Trigonal InAl5N5P from first principles

InAl5N5P was derived from GaAl5N5As (P3m1; itself made from AlN by substitution) by replacing Ga by In, then replacing As by P.

PBEsol: plane-wave DFT, gave the structure
MACE-MPA-0: machine-learned potential, relaxed for itself
r2SCAN: meta-GGA DFT, relaxed for itself

Computing times, on virtual CPUs of a shared Intel Xeon (Granite Rapids) server
Method | k-points | One run
PBEsol | 11×11×2 | 47 s on 1 CPU
r2SCAN | 11×11×2 | 27 s on 1 CPU
MACE-MPA-0 | n/a | under 1 s on 1 CPU
One run is the wall time to compute the 12-atom cell from scratch, at fixed geometry with those k-points, plus any analysis of its bands, orbitals and charges, which differs between methods.

The density of states is a broadened average over interpolated bands, and can be 20% or more from the value at the Fermi level itself. PBEsol: This metal's shear constants change too much with the k-mesh or smearing to give. The formation energy's elemental references include orthorhombic P.

data_InAl5N5P
_symmetry_space_group_name_H-M 'P3m1'
_symmetry_Int_Tables_number 156
_cell_length_a 3.275
_cell_length_b 3.275
_cell_length_c 16.216
_cell_angle_alpha 90
_cell_angle_beta 90
_cell_angle_gamma 120
loop_
_atom_site_label
_atom_site_fract_x
_atom_site_fract_y
_atom_site_fract_z
N1 0.6667 0.3333 0.2564
N2 0.3333 0.6667 0.1069
N3 0.6667 0.3333 0.6562
N4 0.6667 0.3333 0.9566
N5 0.3333 0.6667 0.8062
Al1 0.6667 0.3333 0.1405
Al2 0.6667 0.3333 0.5395
Al3 0.3333 0.6667 0.6898
Al4 0.6667 0.3333 0.8402
Al5 0.3333 0.6667 0.9905
In1 0.3333 0.6667 0.3105
P1 0.3333 0.6667 0.4667

At 0 K, PBEsol finds no imaginary vibration at the zone centre.

Property | Method and value
Formation energy (eV/atom) | PBEsol gives −0.933, MACE-MPA-0 gives −0.960, r2SCAN gives −1.059
Volume per atom (Å³) | PBEsol gives 12.55, MACE-MPA-0 gives 12.78, r2SCAN gives 12.56
Bulk modulus (GPa) | PBEsol gives 153, MACE-MPA-0 gives 149
Density of states within 0.4 eV of E_F (states/eV per atom) | PBEsol gives 0.06, r2SCAN gives 0.04

It has no band gap in PBEsol.